Relaxed structures: MgCo2Sn

In MgCo2Sn, every Sn atom was replaced by Ge, Cd, In or Pb. Each began in the structure of MgCo2Sn, and the atoms and the lattice relaxed within its symmetry.

MgCo2Sn (P4/mmm), relaxed in LDA (GPAW):
{"group": "P4/mmm", "cell": {"a": 4.121, "c": 3.119}, "sites": [["Co", "2e", 0, 0.5, 0.5], ["Mg", "1a", 0, 0, 0], ["Sn", "1c", 0.5, 0.5, 0]]}

MgCo2Sn (P4/mmm), relaxed in mBEEF (VASP):
{"group": "P4/mmm", "cell": {"a": 4.188, "c": 3.116}, "sites": [["Co", "2e", 0, 0.5, 0.5], ["Mg", "1a", 0, 0, 0], ["Sn", "1c", 0.5, 0.5, 0]]}

MgCo2Sn (P4/mmm), relaxed in N12-SX (VASP):
{"group": "P4/mmm", "cell": {"a": 4.197, "c": 3.113}, "sites": [["Co", "2e", 0, 0.5, 0.5], ["Mg", "1a", 0, 0, 0], ["Sn", "1c", 0.5, 0.5, 0]]}

MgCo2Sn (P4/mmm), relaxed in HSE06 (VASP):
{"group": "P4/mmm", "cell": {"a": 4.192, "c": 3.105}, "sites": [["Co", "2e", 0, 0.5, 0.5], ["Mg", "1a", 0, 0, 0], ["Sn", "1c", 0.5, 0.5, 0]]}

MgCo2Ge (P4/mmm), spin-polarized, relaxed in mBEEF (VASP):
{"group": "P4/mmm", "cell": {"a": 3.985, "c": 3.0}, "sites": [["Co", "2e", 0, 0.5, 0.5], ["Ge", "1c", 0.5, 0.5, 0], ["Mg", "1a", 0, 0, 0]]}

MgCo2Cd (P4/mmm), spin-polarized, not the ground state, unstable to distortion according to a learned potential, relaxed in mBEEF (VASP) (doubtful):
{"group": "P4/mmm", "cell": {"a": 3.804, "c": 4.15}, "sites": [["Cd", "1c", 0.5, 0.5, 0], ["Co", "2e", 0, 0.5, 0.5], ["Mg", "1a", 0, 0, 0]]}

MgCo2In (P4/mmm), relaxed in mBEEF (VASP):
{"group": "P4/mmm", "cell": {"a": 4.253, "c": 3.073}, "sites": [["Co", "2e", 0, 0.5, 0.5], ["In", "1c", 0.5, 0.5, 0], ["Mg", "1a", 0, 0, 0]]}

MgCo2Pb (P4/mmm), relaxed in LDA (GPAW):
{"group": "P4/mmm", "cell": {"a": 4.122, "c": 3.293}, "sites": [["Co", "2e", 0, 0.5, 0.5], ["Mg", "1a", 0, 0, 0], ["Pb", "1c", 0.5, 0.5, 0]]}

MgCo2Pb (P4/mmm), relaxed in r2SCAN (GPAW):
{"group": "P4/mmm", "cell": {"a": 4.191, "c": 3.345}, "sites": [["Co", "2e", 0, 0.5, 0.5], ["Mg", "1a", 0, 0, 0], ["Pb", "1c", 0.5, 0.5, 0]]}

MgCo2Pb (P4/mmm), relaxed in mBEEF (VASP):
{"group": "P4/mmm", "cell": {"a": 4.175, "c": 3.321}, "sites": [["Co", "2e", 0, 0.5, 0.5], ["Mg", "1a", 0, 0, 0], ["Pb", "1c", 0.5, 0.5, 0]]}

MgCo2Pb (P4/mmm), held on the lattice of MgCo2Sn, spin-polarized, relaxed in PBEsol (VASP):
{"group": "P4/mmm", "cell": {"a": 4.171, "c": 3.155}, "sites": [["Co", "2e", 0, 0.5, 0.5], ["Mg", "1a", 0, 0, 0], ["Pb", "1c", 0.5, 0.5, 0]]}

MgCo2Pb (P4/mmm), held on the lattice of MgCo2Sn, spin-polarized, relaxed in mBEEF (VASP) (doubtful):
{"group": "P4/mmm", "cell": {"a": 4.188, "c": 3.116}, "sites": [["Co", "2e", 0, 0.5, 0.5], ["Mg", "1a", 0, 0, 0], ["Pb", "1c", 0.5, 0.5, 0]]}
